Relaxed structures: AuInSn2

In AuInSn2, every Sn atom was replaced by Pd or Sb. Each began in the structure of AuInSn2, and the atoms and the lattice relaxed within its symmetry.

AuInSn2 (P4mm), relaxed in PBEsol (our DFT code):
{"group": "P4mm", "cell": {"a": 3.338, "c": 8.367}, "sites": [["Au", "1b", 0.5, 0.5, 0.7526], ["In", "1a", 0, 0, 0.9662], ["Sn", "1a", 0, 0, 0.5354], ["Sn", "1b", 0.5, 0.5, 0.2458]]}

AuInSn2 (P4mm), relaxed in LDA (GPAW):
{"group": "P4mm", "cell": {"a": 3.306, "c": 8.272}, "sites": [["Au", "1b", 0.5, 0.5, 0.7536], ["In", "1a", 0, 0, 0.9665], ["Sn", "1a", 0, 0, 0.5352], ["Sn", "1b", 0.5, 0.5, 0.2448]]}

AuInSn2 (P4mm), relaxed in r2SCAN (VASP):
{"group": "P4mm", "cell": {"a": 3.362, "c": 8.502}, "sites": [["Au", "1b", 0.5, 0.5, 0.7528], ["In", "1a", 0, 0, 0.9656], ["Sn", "1a", 0, 0, 0.5357], ["Sn", "1b", 0.5, 0.5, 0.2459]]}

AuInSn2 (P4mm), relaxed in OFR2 (VASP):
{"group": "P4mm", "cell": {"a": 3.342, "c": 8.404}, "sites": [["Au", "1b", 0.5, 0.5, 0.7526], ["In", "1a", 0, 0, 0.9659], ["Sn", "1a", 0, 0, 0.5353], ["Sn", "1b", 0.5, 0.5, 0.2461]]}

AuInSn2 (P4mm), relaxed in HSE06 (our DFT code):
{"group": "P4mm", "cell": {"a": 3.383, "c": 8.372}, "sites": [["Au", "1b", 0.5, 0.5, 0.7552], ["In", "1a", 0, 0, 0.9656], ["Sn", "1a", 0, 0, 0.5343], ["Sn", "1b", 0.5, 0.5, 0.2449]]}

AuInPd2 (Pmm2), relaxed in LDA (GPAW):
{"group": "Pmm2", "cell": {"a": 2.969, "b": 3.877, "c": 5.576}, "sites": [["Au", "1d", 0.5, 0.5, 0.2624], ["In", "1a", 0, 0, 0.9847], ["Pd", "1a", 0, 0, 0.4967], ["Pd", "1d", 0.5, 0.5, 0.7561]]}

AuInPd2 (Pmm2), relaxed in r2SCAN (VASP):
{"group": "Pmm2", "cell": {"a": 3.043, "b": 3.947, "c": 5.643}, "sites": [["Au", "1d", 0.5, 0.5, 0.264], ["In", "1a", 0, 0, 0.9844], ["Pd", "1a", 0, 0, 0.4933], ["Pd", "1d", 0.5, 0.5, 0.7583]]}

AuInPd2 (Pmm2), relaxed in HSE06 (our DFT code):
{"group": "Pmm2", "cell": {"a": 3.131, "b": 3.836, "c": 5.649}, "sites": [["Au", "1d", 0.5, 0.5, 0.2631], ["In", "1a", 0, 0, 0.9838], ["Pd", "1a", 0, 0, 0.4932], ["Pd", "1d", 0.5, 0.5, 0.7599]]}

AuInSb2 (Pmm2), unstable to distortion according to a learned potential, relaxed in LDA (GPAW):
{"group": "Pmm2", "cell": {"a": 3.146, "b": 3.791, "c": 7.664}, "sites": [["Au", "1d", 0.5, 0.5, 0.7536], ["In", "1a", 0, 0, 0.968], ["Sb", "1a", 0, 0, 0.5275], ["Sb", "1d", 0.5, 0.5, 0.2509]]}

AuInSb2 (Pmm2), unstable to distortion according to a learned potential, relaxed in r2SCAN (VASP):
{"group": "Pmm2", "cell": {"a": 3.194, "b": 3.882, "c": 7.867}, "sites": [["Au", "1d", 0.5, 0.5, 0.7529], ["In", "1a", 0, 0, 0.9654], ["Sb", "1a", 0, 0, 0.5251], ["Sb", "1d", 0.5, 0.5, 0.2566]]}

AuInSb2 (Pmm2), unstable to distortion according to a learned potential, relaxed in OFR2 (VASP):
{"group": "Pmm2", "cell": {"a": 3.176, "b": 3.845, "c": 7.78}, "sites": [["Au", "1d", 0.5, 0.5, 0.7531], ["In", "1a", 0, 0, 0.9666], ["Sb", "1a", 0, 0, 0.5258], ["Sb", "1d", 0.5, 0.5, 0.2545]]}

AuInSb2 (Pmm2), unstable to distortion according to a learned potential, relaxed in HSE06 (our DFT code) (doubtful: it relaxed to a cell whose proportions differ from the given one's by over 8%):
{"group": "Pmm2", "cell": {"a": 3.099, "b": 3.817, "c": 8.165}, "sites": [["Au", "1d", 0.5, 0.5, 0.7524], ["In", "1a", 0, 0, 0.9694], ["Sb", "1a", 0, 0, 0.5231], ["Sb", "1d", 0.5, 0.5, 0.2551]]}
